Computed properties of HgBe4Se2Te3 (R3m)

HgBe4Se2Te3 was modelled from HgZn4Se2Te3 (R3m; itself made from ZnTe by substitution) by replacing Zn by Be.

The geometry is from HSE06 (VASP, 450 eV cutoff) under symmetry constraints. Values from r2SCAN (VASP) and the machine-learned potential MACE-MPA-0+D3(BJ) follow a separate relaxation.

Computing times, on virtual CPUs of a shared Intel Xeon server
Method | k-points | One run
HSE06 (VASP) | 3×3×3 | 6.9 min on 2 CPUs
r2SCAN (VASP) | 7×7×7 | 4.6 min on 2 CPUs
MACE-MPA-0+D3(BJ) | n/a | under 1 s on 1 CPU
One run is the wall time to compute the 10-atom cell from scratch, at fixed geometry with those k-points, plus any analysis of its bands, orbitals and charges, which differs between methods. Semilocal runs correct the energies, forces and stresses of HSE06 (VASP) for a coarse k-mesh, and a single run's time leaves them out.

A machine-learned potential finds that this structure, once disturbed, distorts and gains at least 6 meV per atom. Spin-orbit coupling is left out of the properties listed below, though the crystal holds Hg and Te. The HSE06 k-mesh is coarse, which can put its gap about 0.1 eV off.

data_HgBe4Se2Te3
_symmetry_space_group_name_H-M 'R3m'
_symmetry_Int_Tables_number 160
_cell_length_a 3.958
_cell_length_b 3.958
_cell_length_c 49.649
_cell_angle_alpha 90
_cell_angle_beta 90
_cell_angle_gamma 120
loop_
_atom_site_label
_atom_site_fract_x
_atom_site_fract_y
_atom_site_fract_z
Be1 0 0 0.6937
Be2 0 0 0.5048
Be3 0 0 0.9035
Be4 0 0 0.3024
Se1 0 0 0.0399
Se2 0 0 0.649
Te1 0 0 0.4562
Te2 0 0 0.8546
Te3 0 0 0.2535
Hg1 0 0 0.0923

At 0 K, MACE-MPA-0+D3(BJ) finds a vibration that is very soft or unstable.

Property | Method and value
Band gap (eV) | HSE06 gives 0.93, r2SCAN gives 0.55
Formation energy (eV/atom) | HSE06 gives −0.467, r2SCAN gives −0.441, MACE-MPA-0+D3(BJ) gives −0.319
Volume per atom (Å³) | HSE06 gives 22.46, r2SCAN gives 22.75, MACE-MPA-0+D3(BJ) gives 21.78
Bulk modulus (GPa) | MACE-MPA-0+D3(BJ) gives 62

In HSE06 the valence edge is mainly Te p. PBEsol in the program VASP disagrees on the band gap, giving 0.15 eV. SOGGA typically makes a semiconductor's gap 1.2 eV too narrow. SOGGA in the program VASP disagrees on the band gap, giving 0.16 eV.